Crystal record: TiNbMo2 (Fm-3m)

TiNbMo2 was derived from TiTaMo2 (Fm-3m; itself made from TiWMo2 by substitution) by replacing Ta by Nb.

The geometry is from PBE (VASP, 450 eV cutoff) under symmetry constraints. Values from the machine-learned potential PET-OMat-S follow a separate relaxation.

Computing times, on virtual CPUs of a shared Intel Xeon (Granite Rapids) server
Method | k-points | One run
PBE (VASP) | 9×9×9 | not given
r2SCAN+SOC (our DFT code) | 9×9×9 | 2.3 min on 1 CPU
PET-OMat-S | n/a | under 1 s on 1 CPU
One run is the wall time to compute the 4-atom cell from scratch, at fixed geometry with those k-points, plus any analysis of its bands, orbitals and charges, which differs between methods.

The density of states is a broadened average over interpolated bands, and can be 20% or more from the value at the Fermi level itself. PBE: This metal's phonons change too much with the k-mesh or smearing to give. The Fermi velocity is from interpolated bands, which at times puts it 10 to 20% too low.

Formation energy (eV/atom): PBE gives −0.089, PET-OMat-S gives −0.072
Volume per atom (Å³): PBE gives 16.32, PET-OMat-S gives 16.39
Bulk modulus (GPa): PBE gives 193, PET-OMat-S gives 186
Density of states at E_F (states/eV per atom): PBE gives 1.20
Shear modulus (GPa): PBE gives 42, PET-OMat-S gives 18
Debye temperature from elasticity (K): PBE gives 296, PET-OMat-S gives 196
Mean Fermi velocity (10⁵ m/s): PBE gives 4.8

It has no band gap in PBE, and the states at the Fermi level are mainly Mo d and Ti d.

At 0 K, PBE finds no imaginary vibration at the zone centre.

The crystal is cubic, Fm-3m (No. 225), with a = 6.392 Å. Its sites are Ti 4b (0, 0, 1/2); Mo 8c (1/4, 1/4, 1/4); Nb 4a (0, 0, 0).